Relaxed structures from a DFT study of Y on Ce's site in CeO2 (Fm-3m)

They can include metastable forms and reference structures, such as a clean host or a free molecule. Learned potentials proposed many of the starting structures, and made any amorphous part.

A periodic cell (Ce19O40Y, charge -1), relaxed in r2SCAN:
60
Lattice="-2.7188 5.4377 8.1565 8.1565 5.4377 2.7188 -8.1565 5.4377 -2.7188" pbc="T T T"
O -6.782 6.809 -1.347
Y 0 0.001 0.001
Ce -2.706 2.703 -0.001
Ce -5.446 5.437 -0.015
Ce 0.001 5.438 0.001
Ce -2.705 8.173 -0.002
O -4.077 4.075 1.356
O -1.359 4.082 1.354
O 1.354 4.081 1.36
O 4.072 4.081 1.367
O -6.795 6.795 1.365
O -4.077 6.801 1.356
O -1.359 6.796 1.354
O 1.354 6.795 1.361
O 4.069 6.797 1.366
O -4.083 9.519 1.362
O -1.371 9.507 1.374
O 1.373 9.504 1.372
Ce -0.002 2.705 2.708
Ce -2.72 5.439 2.713
Ce 2.714 5.437 2.721
Ce -5.436 8.157 2.72
Ce -0.001 8.173 2.708
Ce -2.702 10.877 2.711
O -1.366 4.08 4.07
O 1.357 4.076 4.081
O -4.078 6.795 4.073
O -1.365 6.796 4.07
O 1.357 6.801 4.079
O 4.074 6.794 4.079
O 6.787 6.811 4.094
O -9.503 9.505 4.065
O -6.789 9.521 4.078
O -4.073 9.514 4.079
O -1.352 9.518 4.087
O 1.361 9.519 4.086
O -4.074 12.239 4.078
O -1.351 12.234 4.088
Ce -0.016 5.438 5.447
Ce -2.716 8.141 5.45
Ce 2.721 8.157 5.438
Ce -5.429 10.877 5.436
Ce 0.003 10.876 5.445
Ce -2.717 13.61 5.45
O -4.092 6.81 6.786
O -1.347 6.81 6.784
O 1.365 6.795 6.797
O -6.786 9.519 6.791
O -4.071 9.518 6.797
O -1.359 9.519 6.803
O 1.362 9.513 6.801
O 4.079 9.521 6.792
O -6.787 12.234 6.791
O -4.071 12.232 6.798
O -1.359 12.232 6.804
O 1.36 12.24 6.801
Ce -0.01 8.144 8.16
Ce 2.728 10.878 8.173
Ce -0.011 13.611 8.159
O 4.066 9.505 9.503

A periodic cell (Ce19O40Y, charge +1), relaxed in r2SCAN:
60
Lattice="-2.7188 5.4377 8.1565 8.1565 5.4377 2.7188 -8.1565 5.4377 -2.7188" pbc="T T T"
O -4.093 6.837 -1.338
Ce -2.695 2.682 -0.01
Ce -5.383 5.353 -0.007
Ce 0.017 5.441 0.014
Ce -2.732 8.122 0.03
Y -0.187 10.669 0.006
O 1.353 1.345 0.727
O -6.803 6.788 1.077
O -4.066 4.058 1.344
O -1.36 4.06 1.345
O 1.384 4.071 1.383
O 4.113 4.157 1.379
O -4.082 6.757 1.375
O 1.359 6.799 1.356
O -1.431 9.428 1.394
O -4.117 9.501 1.363
O 1.338 9.504 1.405
O -1.347 6.757 1.463
Ce -0.076 2.76 2.7
Ce -2.72 5.436 2.747
Ce 2.716 5.458 2.722
Ce -5.436 8.166 2.682
Ce -2.72 10.876 2.717
Ce 0.01 8.156 2.754
O -1.341 4.09 4.048
O -9.525 9.511 4.047
O 1.329 4.071 4.103
O -4.071 6.843 4.059
O 1.368 6.779 4.071
O 4.085 6.788 4.066
O 6.796 6.762 4.11
O -6.788 9.548 4.087
O -4.085 9.533 4.089
O -1.363 9.541 4.074
O 1.374 9.505 4.101
O -4.086 12.248 4.092
O -1.362 12.263 4.095
O -1.355 6.81 4.349
Ce -2.777 8.225 5.443
Ce 2.742 8.159 5.429
Ce -5.44 10.903 5.445
Ce -0.006 10.902 5.394
Ce 0.051 5.383 5.455
Ce -2.725 13.597 5.453
O 1.352 12.282 6.683
O -4.07 6.778 6.767
O 1.356 6.851 6.776
O -6.787 9.532 6.79
O -4.069 9.51 6.796
O -1.314 9.524 6.769
O 4.112 9.544 6.783
O 1.426 9.597 6.784
O -4.08 12.197 6.844
O -1.363 12.23 6.807
O -1.373 6.791 7.377
Ce 2.763 10.93 8.143
Ce -0.026 13.611 8.145
Ce 0.17 8.341 8.151
O 4.021 9.434 9.483
O 1.36 12.273 9.476

A periodic cell (Ce19O40Y, charge +3), relaxed in r2SCAN:
60
Lattice="-2.7188 5.4377 8.1565 8.1565 5.4377 2.7188 -8.1565 5.4377 -2.7188" pbc="T T T"
O -4.067 4.102 -1.357
O -4.173 6.839 -1.345
Ce -2.67 2.691 -0.015
Ce -5.379 5.334 0.041
Ce 0.014 5.442 0.013
Ce -2.752 8.104 0.037
Y -0.22 10.594 0.009
O 1.328 1.323 0.694
O -6.812 6.781 1.109
O -1.354 4.057 1.34
O -4.058 4.042 1.361
O 1.386 4.04 1.375
O 4.123 4.174 1.377
O -4.078 6.74 1.375
O 1.376 6.804 1.36
O -1.457 9.403 1.398
O -4.128 9.491 1.356
O 1.343 9.537 1.393
O -1.337 6.748 1.456
Ce -0.077 2.77 2.734
Ce 2.733 5.466 2.718
Ce -5.447 8.157 2.672
Ce -2.73 10.874 2.716
Ce -2.71 5.445 2.753
Ce 0.007 8.14 2.76
O -1.341 4.092 4.059
O 1.326 4.072 4.094
O 1.389 6.773 4.076
O 4.117 6.778 4.068
O 6.864 6.761 4.094
O -4.075 6.865 4.063
O -9.523 9.543 4.055
O 1.374 9.494 4.103
O -6.791 9.555 4.092
O -4.09 9.558 4.068
O -1.362 9.555 4.066
O -4.111 12.265 4.093
O -1.384 12.271 4.084
O -1.342 6.823 4.316
Ce 0.063 5.381 5.417
Ce 2.75 8.16 5.428
Ce -2.777 8.255 5.394
Ce -5.466 10.905 5.449
Ce -0.004 10.915 5.389
Ce -2.743 13.59 5.452
O 1.346 12.29 6.692
O -3.981 6.784 6.776
O 1.289 6.857 6.785
O -4.071 9.508 6.785
O -1.317 9.486 6.772
O 1.441 9.621 6.786
O 4.116 9.558 6.787
O -4.115 12.187 6.846
O -1.374 12.23 6.8
O -1.385 6.746 7.452
Ce 2.778 10.942 8.135
Ce -0.01 13.608 8.145
Ce 0.193 8.408 8.152
O 4.004 9.412 9.477
O 1.406 12.282 9.471

A periodic cell (Ce19O40Y, atomic moments summing to 0.9 μB), relaxed in r2SCAN:
60
Lattice="-2.7188 5.4377 8.1565 8.1565 5.4377 2.7188 -8.1565 5.4377 -2.7188" pbc="T T T"
O -6.785 6.802 -1.342
Ce -2.712 2.706 0.004
Ce -5.441 5.438 -0.005
Ce -0.002 5.437 0.005
Ce -2.71 8.165 0.002
Y -0.001 10.873 0.004
O -4.079 4.074 1.364
O -1.359 4.075 1.359
O 1.354 4.078 1.363
O 4.071 4.077 1.37
O -6.797 6.791 1.368
O -4.077 6.801 1.365
O -1.359 6.793 1.358
O 1.355 6.794 1.363
O 4.071 6.793 1.37
O -4.082 9.517 1.363
O -1.375 9.507 1.378
O 1.372 9.508 1.375
Ce -0.001 2.706 2.715
Ce -2.723 5.436 2.719
Ce 2.711 5.435 2.725
Ce -5.438 8.154 2.726
Ce -0.001 8.165 2.712
Ce -2.711 10.875 2.722
O -1.368 4.079 4.075
O 1.356 4.072 4.085
O -4.078 6.791 4.082
O -1.369 6.796 4.076
O 1.358 6.799 4.082
O 4.074 6.792 4.082
O 6.784 6.801 4.097
O -9.504 9.507 4.069
O -6.793 9.519 4.084
O -4.076 9.508 4.083
O -1.351 9.516 4.09
O 1.358 9.518 4.084
O -4.079 12.237 4.083
O -1.354 12.234 4.09
Ce -0.012 5.436 5.444
Ce 2.718 8.154 5.443
Ce -5.432 10.875 5.44
Ce -0.001 10.874 5.45
Ce -2.721 8.143 5.452
Ce -2.718 13.602 5.452
O -4.097 6.804 6.791
O -1.349 6.803 6.787
O 1.358 6.792 6.802
O -6.796 9.516 6.795
O -4.075 9.516 6.802
O -1.364 9.514 6.809
O 1.356 9.51 6.8
O 4.076 9.516 6.801
O -6.79 12.232 6.795
O -4.075 12.233 6.802
O -1.364 12.232 6.808
O 1.356 12.237 6.803
Ce -0.011 8.143 8.162
Ce 2.718 10.874 8.171
Ce -0.013 13.602 8.16
O 4.066 9.509 9.509

A periodic cell (Ce19O40Y, charge +2, atomic moments summing to 0.9 μB), relaxed in r2SCAN:
60
Lattice="-2.7188 5.4377 8.1565 8.1565 5.4377 2.7188 -8.1565 5.4377 -2.7188" pbc="T T T"
O -4.155 6.843 -1.342
Ce -2.682 2.685 -0.014
Ce -5.375 5.333 0.031
Ce 0.012 5.441 0.011
Ce -2.742 8.108 0.033
Y -0.227 10.608 0.012
O 1.332 1.333 0.678
O -6.808 6.78 1.084
O -1.355 4.056 1.34
O -4.061 4.045 1.356
O 1.388 4.044 1.371
O 4.12 4.178 1.379
O -4.075 6.75 1.373
O 1.375 6.802 1.355
O -1.452 9.401 1.401
O -4.128 9.495 1.357
O 1.336 9.537 1.404
O -1.338 6.744 1.47
Ce -0.08 2.769 2.735
Ce -2.716 5.439 2.75
Ce 2.728 5.466 2.72
Ce -5.442 8.164 2.68
Ce -2.721 10.881 2.713
Ce 0.013 8.149 2.754
O -1.345 4.094 4.048
O 1.334 4.069 4.098
O 1.386 6.774 4.063
O 4.113 6.781 4.066
O 6.852 6.755 4.101
O -4.077 6.853 4.056
O -9.527 9.54 4.057
O 1.372 9.493 4.11
O -6.79 9.553 4.087
O -4.085 9.55 4.073
O -1.361 9.556 4.066
O -4.117 12.259 4.091
O -1.381 12.268 4.1
O -1.346 6.819 4.346
Ce 0.061 5.371 5.419
Ce -2.786 8.247 5.398
Ce 2.743 8.157 5.426
Ce -5.457 10.9 5.444
Ce -0.004 10.914 5.39
Ce -2.735 13.598 5.456
O 1.343 12.294 6.679
O -4.001 6.771 6.769
O 1.296 6.863 6.78
O -6.783 9.537 6.793
O -4.069 9.509 6.79
O -1.31 9.487 6.767
O 1.443 9.622 6.787
O 4.12 9.552 6.786
O -4.11 12.184 6.85
O -1.374 12.226 6.805
O -1.387 6.763 7.477
Ce 2.781 10.948 8.14
Ce -0.017 13.615 8.145
Ce 0.207 8.399 8.151
O 4.009 9.411 9.478
O 1.395 12.286 9.468

A periodic cell (Ce38O78Y, charge -1), relaxed in r2SCAN:
117
Lattice="-8.1565 5.4377 8.1565 -8.1565 -8.1565 5.4377 8.1565 5.4377 8.1565" pbc="T T T"
Y 0 0 0
O -1.372 -1.372 1.371
Ce -2.704 0 2.705
O -4.078 -4.078 4.074
O -4.079 -1.364 4.08
O -1.356 -1.359 4.085
O -4.078 1.363 4.077
O -1.358 1.355 4.089
O 1.358 1.355 4.089
Ce -5.451 -5.451 5.439
Ce -2.721 -2.72 5.435
Ce -5.436 0.003 5.436
Ce -0.001 -0.001 5.441
Ce -2.719 2.717 5.438
Ce 2.72 2.718 5.439
O -6.785 -6.785 6.81
O -6.8 -4.07 6.796
O -4.079 -4.077 6.802
O -6.795 -1.359 6.798
O -4.078 -1.359 6.796
O -1.362 -1.359 6.798
O -6.799 1.352 6.797
O -4.078 1.359 6.793
O -1.359 1.36 6.804
O 1.359 1.36 6.804
O -6.785 4.067 6.784
O -4.068 4.082 6.799
O -1.357 4.077 6.798
O 1.356 4.077 6.797
O 4.069 4.082 6.8
Ce -8.158 -5.454 8.144
Ce -5.435 -2.721 8.157
Ce -8.157 -0.004 8.155
Ce -2.721 0.002 8.159
Ce -5.451 2.733 8.156
Ce 0 2.717 8.162
Ce -2.716 5.438 8.158
O -9.52 -4.079 9.517
O -6.793 -4.079 9.518
O -4.078 -4.081 9.516
O -9.517 -1.366 9.517
O -6.797 -1.366 9.516
O -4.079 -1.355 9.515
O -1.356 -1.359 9.508
O -9.513 1.349 9.51
O -6.8 1.348 9.512
O -4.078 1.36 9.519
O -1.364 1.362 9.518
O 1.364 1.362 9.517
O -6.784 4.065 9.526
O -4.07 4.081 9.513
O -1.355 4.079 9.518
O 1.356 4.08 9.518
O 4.069 4.081 9.512
Ce -8.157 -2.724 10.873
Ce -2.705 -2.717 10.89
Ce -10.876 0 10.874
Ce -5.437 -0.001 10.874
Ce 0 -0.012 10.891
Ce -8.157 2.732 10.859
Ce -2.72 2.721 10.876
Ce 2.719 2.72 10.877
Ce -5.451 5.437 10.861
Ce 0 5.444 10.877
O -12.226 -1.362 12.238
O -9.513 -1.36 12.232
O -6.802 -1.36 12.233
O -4.087 -1.362 12.237
O -1.373 -1.346 12.224
O -9.521 1.357 12.233
O -6.792 1.357 12.232
O -4.079 1.36 12.231
O -1.357 1.371 12.239
O 1.356 1.371 12.24
O -6.8 4.079 12.243
O -4.078 4.074 12.235
O -1.36 4.086 12.235
O 1.36 4.086 12.234
O -4.079 6.801 12.235
O -1.363 6.799 12.232
O 1.363 6.799 12.233
Ce -5.441 -2.718 13.593
Ce -8.157 0.003 13.589
Ce -2.705 -0.014 13.594
Ce -5.436 2.718 13.591
Ce 0 2.724 13.595
Ce -2.721 5.441 13.593
Ce 0 8.174 13.606
O -9.515 1.36 14.946
O -6.798 1.359 14.947
O -4.078 6.796 14.949
O -1.372 9.504 14.94
O -12.225 -1.362 14.95
O -9.512 -1.357 14.953
O -6.8 -1.357 14.952
O -4.088 -1.362 14.952
O -1.371 -1.347 14.967
O -4.078 1.361 14.957
O -1.358 1.368 14.953
O -6.794 4.079 14.952
O -4.079 4.079 14.954
O -1.362 4.079 14.953
O -1.357 6.789 14.954
Ce -10.876 0.001 16.311
Ce -5.438 0.002 16.312
Ce -8.155 2.721 16.309
Ce -2.721 2.717 16.314
Ce -5.436 5.439 16.316
Ce -2.705 8.171 16.311
O -9.514 1.364 17.661
O -6.799 1.365 17.661
O -4.079 1.356 17.673
O -6.8 4.078 17.665
O -4.078 4.084 17.671
O -4.079 6.797 17.676
Ce -5.452 2.72 19.045
O -6.785 4.092 20.379

A periodic cell (Ce38O78Y, charge +1), relaxed in r2SCAN:
117
Lattice="-8.1565 5.4377 8.1565 -8.1565 -8.1565 5.4377 8.1565 5.4377 8.1565" pbc="T T T"
O -1.439 -1.44 1.391
Ce -2.72 0.006 2.718
O 1.368 1.364 3.802
O -4 -4.003 4.064
O -4.062 -1.327 4.077
O -1.323 -1.327 4.087
O -4.068 1.376 4.08
O -1.346 1.385 4.109
O -6.806 -6.801 4.662
Ce -5.254 -5.254 5.432
Ce -2.655 -2.659 5.445
Ce -5.425 0.014 5.437
Ce 0.012 0.012 5.426
Ce -2.711 2.715 5.447
Ce 2.727 2.729 5.407
O -6.802 -6.806 6.161
O 1.363 1.363 6.688
O -6.746 -4.085 6.811
O -4.001 -4 6.809
O -6.786 -1.364 6.793
O -4.062 -1.317 6.801
O -1.333 -1.336 6.79
O -6.795 1.361 6.805
O -4.081 1.39 6.802
O -1.354 1.369 6.812
O -6.819 4.076 6.781
O -4.079 4.102 6.815
O -1.366 4.094 6.792
O 1.348 4.078 6.792
O 4.04 4.074 6.779
Ce -8.218 -5.389 8.145
Ce -0.003 2.735 8.138
Ce -5.432 -2.69 8.173
Ce -8.154 -0.003 8.156
Ce -2.723 0.017 8.156
Ce -5.468 2.733 8.164
O -9.516 -4.08 9.493
O -6.811 -4.071 9.525
O -4.078 -4.084 9.508
O -9.512 -1.372 9.516
O -6.789 -1.352 9.517
O -4.076 -1.349 9.52
O -1.354 -1.331 9.498
O -9.516 1.324 9.514
O -6.799 1.369 9.518
O -4.083 1.381 9.522
O -1.364 1.372 9.54
O 1.336 1.362 9.455
O -4.079 4.1 9.516
O -1.369 4.093 9.507
O 1.339 4.082 9.511
O 4.039 4.075 9.504
O -6.82 4.09 9.573
Ce -8.149 -2.711 10.879
Ce -2.72 -2.717 10.881
Ce -10.845 0 10.859
Ce -5.428 0.013 10.883
Ce -0.062 0.046 10.883
Ce -8.145 2.718 10.882
Ce -2.714 2.723 10.879
Ce 2.718 2.748 10.852
Ce -5.383 5.377 10.877
Ce 0.003 5.442 10.874
O -6.795 -1.352 12.234
O -4.074 -1.361 12.238
O -1.359 -1.385 12.205
O -12.236 -1.311 12.216
O -9.514 -1.348 12.239
O -9.476 1.377 12.242
O -6.767 1.367 12.243
O -4.052 1.354 12.247
O -1.335 1.358 12.241
O 1.409 1.355 12.194
O -4.065 4.071 12.219
O -1.345 4.075 12.236
O 1.37 4.078 12.231
O -1.353 6.803 12.235
O 1.367 6.797 12.236
O -6.76 4.088 12.308
O -4.07 6.778 12.253
Ce -10.864 -2.692 13.598
Ce -5.443 -2.72 13.583
Ce -8.142 0.016 13.602
Ce -2.704 -0.034 13.594
Ce -5.421 2.707 13.619
Ce 0.026 2.729 13.59
Ce -2.707 5.436 13.604
Ce 0.006 8.151 13.601
O -4.074 -1.364 14.948
O -1.339 1.354 14.942
O -4.072 4.08 14.949
O -1.346 4.057 14.948
O -1.436 9.437 14.927
O -6.795 -1.355 14.955
O -1.351 -1.384 14.99
O -12.241 -1.306 14.98
O -9.519 -1.348 14.956
O -9.473 1.379 14.969
O -6.778 1.368 14.958
O -4.058 1.351 14.967
O -4.091 6.787 14.963
O -1.36 6.759 14.956
O -6.786 4.085 15.071
Ce -10.847 0.008 16.329
Ce -5.432 -0.004 16.311
Ce -8.149 2.72 16.348
Ce -2.721 2.727 16.309
Ce -5.433 5.439 16.334
Ce -2.754 8.126 16.305
Y -0.194 10.681 16.318
O -9.501 1.375 17.673
O -6.772 1.365 17.664
O -4.075 1.363 17.702
O -4.076 4.061 17.654
O -4.097 6.779 17.677
O -6.794 4.083 17.949
Ce -5.39 2.658 19.051

A periodic cell (Ce38O78Y, atomic moments summing to 0.9 μB), relaxed in r2SCAN:
117
Lattice="-8.1565 5.4377 8.1565 -8.1565 -8.1565 5.4377 8.1565 5.4377 8.1565" pbc="T T T"
Y -0.001 -0.001 0
O -1.372 -1.373 1.371
Ce -2.706 0 2.707
O -4.08 -4.08 4.075
O -4.078 -1.363 4.079
O -1.357 -1.36 4.084
O -4.079 1.361 4.077
O -1.357 1.355 4.088
O 1.356 1.355 4.087
Ce -5.452 -5.451 5.439
Ce -2.722 -2.72 5.434
Ce -5.436 0.002 5.436
Ce -0.002 -0.001 5.44
Ce -2.72 2.716 5.437
Ce 2.72 2.717 5.438
O -6.784 -6.785 6.811
O -6.8 -4.071 6.797
O -4.079 -4.078 6.8
O -6.795 -1.36 6.797
O -4.08 -1.36 6.796
O -1.362 -1.36 6.798
O -6.8 1.351 6.796
O -4.079 1.359 6.794
O -1.361 1.359 6.803
O 1.36 1.359 6.803
O -6.784 4.066 6.783
O -4.071 4.08 6.799
O -1.358 4.076 6.798
O 1.355 4.076 6.796
O 4.071 4.08 6.8
Ce -8.157 -5.453 8.145
Ce -5.436 -2.722 8.158
Ce -8.157 -0.002 8.155
Ce -2.722 0.001 8.159
Ce -5.453 2.731 8.155
Ce -0.001 2.717 8.161
Ce -2.716 5.438 8.157
Ce 2.715 5.437 8.155
O -9.52 -4.081 9.516
O -6.794 -4.081 9.517
O -4.079 -4.081 9.516
O -9.516 -1.366 9.516
O -6.798 -1.366 9.515
O -4.078 -1.357 9.517
O -1.358 -1.36 9.509
O -9.515 1.349 9.511
O -6.8 1.349 9.513
O -4.08 1.36 9.518
O -1.363 1.36 9.518
O 1.362 1.361 9.517
O -6.787 4.065 9.525
O -4.07 4.08 9.512
O -1.357 4.078 9.517
O 1.356 4.079 9.518
O 4.069 4.08 9.512
Ce -8.157 -2.724 10.873
Ce -2.708 -2.718 10.889
Ce -10.877 -0.001 10.873
Ce -5.437 -0.001 10.873
Ce 0 -0.012 10.891
Ce -8.157 2.73 10.858
Ce -2.72 2.719 10.877
Ce 2.719 2.719 10.877
Ce -5.45 5.438 10.861
Ce 0 5.442 10.877
O -12.227 -1.362 12.238
O -9.514 -1.361 12.232
O -6.802 -1.36 12.233
O -4.088 -1.362 12.237
O -1.372 -1.346 12.225
O -9.52 1.358 12.233
O -6.795 1.358 12.232
O -4.078 1.358 12.232
O -1.358 1.369 12.237
O 1.357 1.369 12.239
O -6.8 4.078 12.241
O -4.08 4.075 12.233
O -1.36 4.084 12.235
O 1.359 4.084 12.234
O -4.079 6.799 12.234
O -1.363 6.799 12.233
O 1.362 6.799 12.234
Ce -8.157 0.002 13.589
Ce -2.706 -0.013 13.594
Ce -5.435 2.717 13.591
Ce -0.001 2.721 13.595
Ce -2.722 5.44 13.593
Ce 0.001 8.171 13.607
O -12.228 -1.362 14.95
O -9.517 1.359 14.947
O -6.797 1.359 14.947
O -4.08 6.796 14.95
O -1.373 9.503 14.939
O -9.513 -1.357 14.954
O -6.8 -1.358 14.952
O -4.086 -1.362 14.952
O -1.373 -1.348 14.967
O -4.079 1.359 14.956
O -1.358 1.366 14.954
O -6.795 4.078 14.951
O -4.078 4.078 14.954
O -1.363 4.078 14.953
O -1.357 6.789 14.953
Ce -10.878 0.001 16.312
Ce -5.437 0.002 16.313
Ce -8.156 2.72 16.31
Ce -2.722 2.716 16.314
Ce -5.436 5.438 16.316
Ce -2.706 8.168 16.311
O -9.514 1.363 17.663
O -6.801 1.363 17.662
O -4.079 1.357 17.674
O -6.8 4.078 17.666
O -4.08 4.081 17.672
O -4.078 6.798 17.675
Ce -5.453 2.719 19.043
O -6.787 4.091 20.38

A periodic cell (Ce38O78Y, charge +2, atomic moments summing to 0.9 μB), relaxed in r2SCAN:
117
Lattice="-8.1565 5.4377 8.1565 -8.1565 -8.1565 5.4377 8.1565 5.4377 8.1565" pbc="T T T"
O -1.464 -1.463 1.4
Ce -2.726 0.002 2.725
O 1.363 1.364 3.819
O -3.989 -3.992 4.067
O -4.061 -1.326 4.075
O -1.318 -1.322 4.089
O -4.075 1.367 4.082
O -1.357 1.389 4.115
O -6.827 -6.827 4.758
Ce -5.207 -5.206 5.438
Ce -2.643 -2.645 5.446
Ce -5.431 0.007 5.438
Ce 0.012 0.013 5.435
Ce 2.721 2.728 5.414
Ce -2.719 2.708 5.458
O -6.825 -6.823 6.123
O 1.359 1.362 6.693
O -6.745 -4.132 6.81
O -3.99 -3.987 6.816
O -6.789 -1.381 6.796
O -4.067 -1.315 6.8
O -1.334 -1.336 6.79
O -6.8 1.372 6.806
O -4.093 1.391 6.806
O -1.361 1.368 6.81
O -6.827 4.118 6.782
O -4.084 4.099 6.811
O -1.377 4.099 6.801
O 1.341 4.079 6.793
O 4.029 4.068 6.781
Ce -0.011 2.743 8.132
Ce 2.711 5.431 8.146
Ce -8.238 -5.375 8.199
Ce -5.438 -2.687 8.184
Ce -8.157 -0.004 8.16
Ce -2.741 0.019 8.15
Ce -5.473 2.743 8.168
O -9.524 -4.075 9.51
O -6.821 -4.061 9.531
O -4.083 -4.087 9.511
O -9.514 -1.373 9.518
O -4.085 -1.355 9.521
O -6.792 -1.342 9.521
O -1.369 -1.331 9.491
O -9.525 1.312 9.519
O -6.805 1.389 9.521
O -4.093 1.381 9.522
O -1.378 1.375 9.528
O 1.322 1.362 9.452
O -4.086 4.1 9.528
O -1.379 4.094 9.51
O 1.333 4.079 9.513
O 4.025 4.065 9.507
O -6.828 4.134 9.574
Ce -0.085 0.059 10.829
Ce 2.709 2.745 10.847
Ce -8.157 -2.703 10.89
Ce -2.726 -2.721 10.877
Ce -10.849 -0.005 10.855
Ce -5.429 0.015 10.887
Ce -8.146 2.712 10.89
Ce -2.719 2.72 10.881
Ce -5.372 5.358 10.933
Ce -0.004 5.432 10.875
O -6.801 -1.352 12.238
O -4.056 -1.367 12.238
O -1.312 -1.393 12.206
O -12.295 -1.309 12.22
O -9.541 -1.345 12.243
O -4.052 1.346 12.249
O 1.41 1.294 12.198
O -9.474 1.38 12.242
O -6.77 1.362 12.245
O -1.337 1.355 12.233
O 1.368 4.046 12.232
O -4.062 4.06 12.234
O -1.344 4.069 12.239
O -1.353 6.803 12.24
O 1.361 6.777 12.237
O -6.756 4.08 12.316
O -4.066 6.77 12.261
Ce -10.882 -2.697 13.603
Ce -8.149 0.014 13.605
Ce -2.693 -0.036 13.593
Ce -5.422 2.692 13.629
Ce 0.02 2.713 13.591
Ce -2.7 5.427 13.613
Ce 0.002 8.142 13.597
O -4.06 -1.374 14.948
O -1.344 4.048 14.949
O -1.459 9.414 14.924
O -9.544 -1.35 14.962
O -6.801 -1.362 14.956
O -1.311 -1.39 14.99
O -12.294 -1.303 14.98
O -4.056 1.339 14.963
O -9.474 1.377 14.972
O -6.781 1.359 14.96
O -1.339 1.35 14.95
O -4.073 4.073 14.955
O -1.363 6.748 14.96
O -4.099 6.779 14.967
O -6.79 4.079 15.074
Ce -10.849 0.003 16.34
Ce -5.434 -0.022 16.303
Ce -8.154 2.712 16.344
Ce -2.721 2.726 16.301
Ce -5.441 5.431 16.33
Ce -2.774 8.104 16.308
Y -0.254 10.62 16.322
O -6.772 1.346 17.658
O -4.075 1.35 17.689
O -9.505 1.372 17.675
O -4.075 4.047 17.653
O -4.111 6.766 17.683
O -6.801 4.074 17.944
Ce -5.377 2.633 18.999

A periodic cell (Ce19O40Y, charge +2, atomic moments summing to 0.9 μB), relaxed in r2SCAN:
60
Lattice="-2.7188 5.4377 8.1565 8.1565 5.4377 2.7188 -8.1565 5.4377 -2.7188" pbc="T T T"
O -4.072 6.797 -1.353
O -4.091 4.046 -1.333
O -6.78 6.774 -1.322
Ce -5.451 5.453 -0.006
Ce -2.701 8.171 -0.011
Y 0.03 10.793 0.076
Ce -2.71 2.972 0.224
O -1.246 6.843 1.326
O 1.616 6.764 1.335
O 1.349 9.485 1.348
O 1.323 4.035 1.367
O -4.102 4.168 1.41
O -1.342 4.188 1.44
O -6.789 6.771 1.392
O -4.029 6.845 1.396
O -4.109 9.528 1.354
O -1.409 9.525 1.367
Ce -0.004 2.692 2.73
Ce -5.435 8.123 2.745
Ce 0.027 8.182 2.692
Ce -2.72 10.879 2.675
Ce 2.652 5.329 2.78
Ce -2.689 5.515 2.757
O 4.04 6.83 3.983
O 6.792 6.871 4.011
O 1.359 9.481 4.038
O -4.14 12.173 4.03
O -1.377 12.244 4.043
O 1.341 4.028 4.089
O -1.381 4.104 4.109
O 1.325 6.736 4.068
O -1.352 6.848 4.058
O -9.49 9.508 4.078
O -6.784 9.475 4.078
O -4.075 9.482 4.075
O -1.353 9.545 4.073
O -4.063 6.737 4.159
Ce -0.065 5.423 5.445
Ce 2.668 8.061 5.382
Ce -2.671 8.232 5.385
Ce -5.451 10.863 5.442
Ce -0.007 10.874 5.412
Ce -2.73 13.583 5.424
O 1.325 9.382 6.708
O 4.079 9.411 6.724
O 1.239 6.724 6.807
O -4.764 6.78 6.794
O -1.629 6.828 6.787
O -4.047 9.48 6.842
O -1.339 9.548 6.787
O -4.08 12.221 6.774
O -1.381 12.259 6.762
O 1.338 12.16 6.854
Ce 2.699 10.589 7.934
Ce -2.667 10.898 8.137
Ce -0.043 13.664 8.083
Ce -0.078 8.092 8.164
O 1.31 9.539 9.472
O 4.072 9.541 9.465
O 2.026 12.236 9.506

A periodic cell (Ce19O40Y, charge +2, net moment 1 μB), relaxed in HSE06:
60
Lattice="-2.7188 5.4377 8.1565 8.1565 5.4377 2.7188 -8.1565 5.4377 -2.7188" pbc="T T T"
O -4.066 4.104 -1.353
O -4.149 6.849 -1.34
Ce -2.667 2.678 -0.024
Ce 0.014 5.432 0.016
Ce -2.75 8.096 0.042
Y -0.238 10.595 0.01
Ce -5.363 5.311 0.061
O 1.342 1.338 0.657
O -6.816 6.777 1.062
O -1.358 4.049 1.339
O -4.065 4.045 1.357
O 1.393 4.041 1.374
O -4.075 6.742 1.381
O 1.377 6.797 1.35
O -1.462 9.398 1.39
O -4.137 9.491 1.352
O 1.336 9.523 1.421
O -1.335 6.739 1.486
Ce -0.107 2.772 2.746
Ce 2.73 5.469 2.713
Ce -5.442 8.168 2.674
Ce -2.725 10.883 2.703
Ce -2.714 5.434 2.75
Ce 0.02 8.151 2.754
O -1.336 4.087 4.041
O -4.076 6.859 4.047
O -9.521 9.531 4.047
O 1.321 4.074 4.106
O 1.391 6.769 4.056
O 4.111 6.781 4.06
O 6.838 6.754 4.114
O -4.083 9.547 4.069
O 1.375 9.487 4.128
O -6.785 9.562 4.088
O -1.363 9.562 4.051
O -4.12 12.259 4.098
O -1.385 12.271 4.109
O -1.346 6.818 4.37
Ce 0.079 5.364 5.406
Ce 2.748 8.147 5.438
Ce -2.799 8.272 5.368
Ce -0.018 10.912 5.389
Ce -5.467 10.908 5.455
Ce -2.742 13.593 5.465
O 1.339 12.3 6.656
O -4.014 6.778 6.756
O 1.297 6.872 6.776
O -4.068 9.508 6.778
O -1.3 9.488 6.761
O 1.45 9.622 6.803
O 4.129 9.557 6.787
O -1.38 12.225 6.812
O -4.111 12.181 6.863
O -1.38 6.773 7.498
Ce 2.796 10.96 8.136
Ce -0.023 13.62 8.139
Ce 0.234 8.428 8.152
O 4.007 9.408 9.477
O 1.404 9.617 9.53
O 1.396 12.289 9.459
